Relaxed structures: Zr2Co2Cu

Films of Zr2Co2Cu were cut with (100) or (101) faces. Each has the bulk's composition, and bare surfaces. Indices refer to the conventional cell of the ordered crystal (P4/mbm). The in-plane lattice was held at the bulk's, and all atoms relaxed.

Zr2Co2Cu (P4/mbm), relaxed in PBEsol:
{"group": "P4/mbm", "cell": {"a": 6.584, "c": 3.451}, "sites": [["Co", "4h", 0.1292, 0.3708, 0.5], ["Cu", "2b", 0, 0, 0.5], ["Zr", "4g", 0.1749, 0.6749, 0]]}

Zr2Co2Cu (P4/mbm), relaxed in r2SCAN+rVV10:
{"group": "P4/mbm", "cell": {"a": 6.777, "c": 3.306}, "sites": [["Co", "4h", 0.1326, 0.3674, 0.5], ["Cu", "2b", 0, 0, 0.5], ["Zr", "4g", 0.1708, 0.6708, 0]]}

The (100) surface of Zr2Co2Cu (P4/mbm), 13.2 Å film, relaxed in r2SCAN:
20
Lattice="6.8097 0 0 0 3.308 0 0 0 25.1766" pbc="T T F"
Zr 5.734 0 6.477
Co 0.958 1.654 6.627
Cu 3.408 1.654 7.624
Co 5.898 1.654 8.295
Zr 1.203 0 8.6
Zr 4.536 0 9.725
Co 2.437 1.654 10.082
Cu 6.775 1.654 10.856
Co 4.287 1.654 11.789
Zr 2.218 0 12.094
Zr 5.623 0 13.083
Co 0.882 1.654 13.388
Cu 3.37 1.654 14.321
Co 5.842 1.654 15.094
Zr 1.131 0 15.452
Zr 4.608 0 16.576
Co 2.493 1.654 16.882
Cu 0.004 1.654 17.553
Co 4.363 1.654 18.55
Zr 2.329 0 18.699

The (100) surface of Zr2Co2Cu (P4/mbm), 13.2 Å film, relaxed in PBEsol:
20
Lattice="6.5834 0 0 0 3.4508 0 0 0 25.1766" pbc="T T F"
Zr 5.542 0 6.642
Co 0.917 1.725 6.833
Cu 3.289 1.725 7.756
Co 5.691 1.725 8.409
Zr 1.169 0 8.763
Zr 4.447 0 9.82
Co 2.418 1.725 10.144
Cu 6.545 1.725 10.92
Co 4.117 1.725 11.79
Zr 2.074 0 12.088
Zr 5.366 0 13.089
Co 0.826 1.725 13.387
Cu 3.253 1.725 14.256
Co 5.709 1.725 15.033
Zr 1.155 0 15.356
Zr 4.461 0 16.413
Co 2.399 1.725 16.768
Cu 6.581 1.725 17.42
Co 4.209 1.725 18.344
Zr 2.25 0 18.535

The (100) surface of Zr2Co2Cu (P4/mbm), 13.2 Å film, relaxed in r2SCAN+rVV10:
20
Lattice="6.7775 0 0 0 3.3058 0 0 0 25.1766" pbc="T T F"
Zr 5.693 0 6.499
Co 0.954 1.653 6.641
Cu 3.396 1.653 7.641
Co 5.878 1.653 8.317
Zr 1.203 0 8.611
Zr 4.519 0 9.741
Co 2.424 1.653 10.091
Cu 6.742 1.653 10.863
Co 4.265 1.653 11.795
Zr 2.203 0 12.093
Zr 5.592 0 13.083
Co 0.876 1.653 13.382
Cu 3.354 1.653 14.313
Co 5.813 1.653 15.086
Zr 1.131 0 15.436
Zr 4.592 0 16.566
Co 2.489 1.653 16.86
Cu 0.007 1.653 17.536
Co 4.343 1.653 18.536
Zr 2.305 0 18.678

The (101) surface of Zr2Co2Cu (P4/mbm), 12.2 Å film, relaxed in r2SCAN:
40
Lattice="6.8097 0 0 0 7.5671 0 0 0 24.7655" pbc="T T F"
Zr 4.49 4.293 6.803
Co 1.094 1.458 7.219
Cu 3.45 1.877 7.611
Zr 2.247 6.779 7.61
Co 6.169 2.892 7.728
Co 2.272 4.083 7.945
Zr 5.682 0.231 8.111
Cu 6.782 5.099 8.519
Co 4.207 5.7 8.728
Zr 1.238 2.352 9.455
Co 0.924 7.297 9.553
Zr 4.575 3.209 9.729
Cu 3.423 0.482 10.011
Co 5.896 1.207 10.526
Zr 2.254 5.373 10.487
Zr 5.672 6.18 10.85
Co 2.405 2.957 11.571
Cu 6.702 3.411 11.775
Zr 1.118 0.726 12.158
Co 4.305 4.439 12.15
Zr 4.523 1.654 12.608
Co 0.9 5.509 12.615
Cu 3.298 6.537 12.99
Co 5.81 6.991 13.194
Zr 2.267 3.768 13.915
Co 2.491 1.174 14.24
Zr 5.659 4.575 14.278
Cu 0.018 1.899 14.754
Zr 1.17 6.739 15.036
Co 4.328 2.65 15.212
Zr 4.643 0.029 15.311
Co 0.802 4.248 16.038
Cu 3.377 4.848 16.246
Zr 2.277 2.15 16.655
Co 5.677 5.865 16.82
Co 2.764 7.056 17.037
Cu 0.045 0.504 17.155
Zr 5.652 3.169 17.156
Co 4.499 0.923 17.546
Zr 1.085 5.655 17.962

The (101) surface of Zr2Co2Cu (P4/mbm), 12.2 Å film, relaxed in PBEsol:
40
Lattice="6.5834 0 0 0 7.433 0 0 0 24.7655" pbc="T T F"
Zr 4.332 4.395 6.716
Co 1.067 1.509 7.079
Cu 3.392 1.943 7.473
Co 5.957 2.943 7.556
Zr 2.133 6.746 7.554
Co 2.139 4.085 7.827
Zr 5.47 0.294 8.078
Cu 6.518 5.086 8.524
Co 4.018 5.674 8.741
Zr 1.21 2.361 9.337
Zr 4.473 3.214 9.619
Co 0.875 7.21 9.551
Cu 3.298 0.535 10.024
Co 5.72 1.233 10.529
Zr 2.126 5.285 10.479
Zr 5.424 6.126 10.897
Co 2.433 2.84 11.461
Cu 6.534 3.398 11.72
Zr 1.142 0.721 12.126
Co 4.156 4.296 12.108
Zr 4.433 1.618 12.64
Co 0.864 5.476 12.658
Cu 3.243 6.373 13.045
Co 5.725 6.931 13.305
Zr 2.133 3.645 13.868
Co 2.428 1.106 14.236
Zr 5.417 4.487 14.287
Cu 0.006 1.803 14.741
Zr 1.181 6.557 15.147
Co 4.166 2.562 15.214
Zr 4.501 7.411 15.429
Co 0.727 4.097 16.024
Cu 3.227 4.685 16.242
Zr 2.178 2.044 16.687
Co 5.431 5.687 16.938
Zr 5.425 3.025 17.212
Co 2.666 6.829 17.21
Cu 0.101 0.395 17.292
Co 4.359 0.83 17.686
Zr 1.04 5.377 18.049

The (101) surface of Zr2Co2Cu (P4/mbm), 12.2 Å film, relaxed in r2SCAN+rVV10:
40
Lattice="6.7775 0 0 0 7.538 0 0 0 24.7655" pbc="T T F"
Zr 4.471 4.278 6.799
Co 1.099 1.465 7.223
Cu 3.444 1.871 7.625
Zr 2.233 6.757 7.605
Co 6.148 2.888 7.736
Co 2.25 4.062 7.942
Zr 5.654 0.232 8.107
Cu 6.749 5.088 8.528
Co 4.184 5.677 8.729
Zr 1.235 2.354 9.466
Co 0.92 7.279 9.555
Zr 4.553 3.204 9.735
Cu 3.408 0.483 10.015
Co 5.867 1.206 10.526
Zr 2.242 5.361 10.487
Zr 5.644 6.157 10.847
Co 2.39 2.959 11.58
Cu 6.665 3.397 11.778
Zr 1.115 0.725 12.159
Co 4.285 4.427 12.156
Zr 4.504 1.646 12.606
Co 0.896 5.483 12.61
Cu 3.276 6.513 12.988
Co 5.778 6.951 13.186
Zr 2.255 3.753 13.918
Co 2.478 1.166 14.239
Zr 5.631 4.548 14.279
Cu 0.019 1.889 14.751
Zr 1.164 6.706 15.031
Co 4.308 2.631 15.21
Zr 4.624 0.018 15.299
Co 0.795 4.233 16.036
Cu 3.36 4.822 16.238
Zr 2.266 2.14 16.659
Co 5.638 5.847 16.823
Co 2.759 7.021 17.029
Cu 0.055 0.501 17.14
Zr 5.621 3.153 17.16
Co 4.488 0.907 17.542
Zr 1.082 5.632 17.966
